Relaxed structures: RuCo3Ge3Si

One point defect at a time was put into RuCo3Ge3Si: Ge vacancy; Si-on-Ru antisite. The perfect cell has 32 atoms. Its lattice was held, and the atoms relaxed.

RuCo3Ge3Si (R3), spin-polarized, relaxed in r2SCAN:
{"group": "R3", "cell": {"a": 6.617, "c": 7.981}, "sites": [["Co", "9b", 0.0954, 0.6815, 0.0424], ["Ge", "9b", 0.0414, 0.2692, 0.6117], ["Ru", "3a", 0, 0, 0.8705], ["Si", "3a", 0, 0, 0.1671]]}

A neutral Ge vacancy in RuCo3Ge3Si (R3), 32-atom cell, spin-polarized, relaxed in r2SCAN:
31
Lattice="0 0 -7.9815 6.617 3.8203 -2.6605 6.617 -3.8203 2.6605" pbc="T T T"
Ge 4.945 1.654 -8.39
Co 7.362 2.316 -7.601
Si 0.029 -0.008 -6.642
Si 6.618 0.004 -6.631
Ru 3.359 1.936 -6.339
Ge 4.912 -2.146 -5.773
Ge 2.651 -0.313 -5.674
Ge 9.324 -0.34 -5.748
Ge 5.677 2.579 -5.738
Co 7.374 -1.454 -4.986
Co 5.002 0.064 -4.964
Co 11.64 0.09 -5.011
Co 7.52 1.314 -4.956
Si 3.229 1.754 -3.96
Ru 3.256 -1.868 -3.738
Ge 5.562 -1.323 -3.089
Ge 8.276 -0.236 -3.109
Ge 6.002 1.543 -3.097
Co 7.52 -2.411 -2.375
Co 10.667 0.548 -2.387
Co 4.075 0.437 -2.3
Co 8.282 1.996 -2.32
Si 3.223 -1.817 -1.382
Ru 6.607 -0.014 -1.02
Ru 13.186 0.014 -1.005
Ge 2.256 0.566 -0.575
Ge 8.908 0.585 -0.466
Ge 6.152 -2.362 -0.435
Co 10.795 -0.573 0.341
Co 8.32 -1.765 0.361
Co 4.147 -0.533 0.366

A neutral Ge vacancy in RuCo3Ge3Si (R3), 32-atom cell, spin-polarized, relaxed in PBEsol:
31
Lattice="0 0 -7.9414 6.5389 3.7752 -2.6471 6.5389 -3.7752 2.6471" pbc="T T T"
Ge 4.887 1.644 -8.358
Co 4.113 -0.55 -7.55
Co 7.214 2.293 -7.608
Si 0.023 -0.007 -6.614
Si 6.547 0.001 -6.613
Ru 3.326 1.904 -6.328
Ge 4.851 -2.129 -5.745
Ge 9.22 -0.346 -5.728
Ge 5.632 2.541 -5.734
Ge 2.611 -0.318 -5.613
Co 7.271 -1.443 -4.96
Co 11.507 0.11 -4.975
Co 4.963 0.076 -4.937
Co 7.451 1.28 -4.933
Si 3.195 1.772 -3.945
Ru 3.233 -1.847 -3.71
Ge 5.499 -1.299 -3.067
Ge 8.18 -0.232 -3.089
Ge 5.925 1.512 -3.096
Co 7.44 -2.399 -2.351
Co 10.517 0.524 -2.366
Co 3.99 0.457 -2.278
Co 8.185 1.986 -2.291
Si 3.199 -1.792 -1.362
Ru 6.523 -0.029 -1.044
Ru 13.058 0.005 -1.024
Ge 2.253 0.579 -0.535
Ge 6.067 -2.347 -0.436
Ge 8.789 0.609 -0.435
Co 10.665 -0.583 0.319
Co 8.22 -1.734 0.368

A neutral Si-on-Ru antisite in RuCo3Ge3Si (R3), 32-atom cell, spin-polarized, relaxed in r2SCAN:
{"group": "R3", "cell": {"a": 13.234, "c": 7.981}, "sites": [["Co", "9b", 0.0056, 0.1256, 0.3798], ["Co", "9b", 0.0152, 0.6274, 0.3796], ["Co", "9b", 0.0371, 0.2053, 0.7145], ["Co", "9b", 0.1825, 0.045, 0.0304], ["Ge", "9b", 0.047, 0.346, 0.9445], ["Ge", "9b", 0.0534, 0.8458, 0.9486], ["Ge", "9b", 0.1389, 0.1189, 0.6038], ["Ge", "9b", 0.1454, 0.6982, 0.9419], ["Ru", "9b", 0.0023, 0.4966, 0.87], ["Si", "3a", 0, 0, 0.1759], ["Si", "3a", 0, 0, 0.8695], ["Si", "9b", 0.1668, 0.3362, 0.5051]]}

A neutral Si-on-Ru antisite in RuCo3Ge3Si (R3), 32-atom cell, spin-polarized, relaxed in PBEsol:
{"group": "R3", "cell": {"a": 13.078, "c": 7.941}, "sites": [["Co", "9b", 0.0108, 0.1298, 0.3798], ["Co", "9b", 0.0158, 0.6286, 0.3807], ["Co", "9b", 0.0368, 0.2056, 0.718], ["Co", "9b", 0.1868, 0.0463, 0.0335], ["Ge", "9b", 0.0507, 0.3489, 0.9426], ["Ge", "9b", 0.0526, 0.8456, 0.9493], ["Ge", "9b", 0.1376, 0.1182, 0.6012], ["Ge", "9b", 0.1469, 0.6982, 0.9443], ["Ru", "9b", 0.0017, 0.4974, 0.866], ["Si", "3a", 0, 0, 0.1779], ["Si", "3a", 0, 0, 0.8675], ["Si", "9b", 0.165, 0.3342, 0.5027]]}
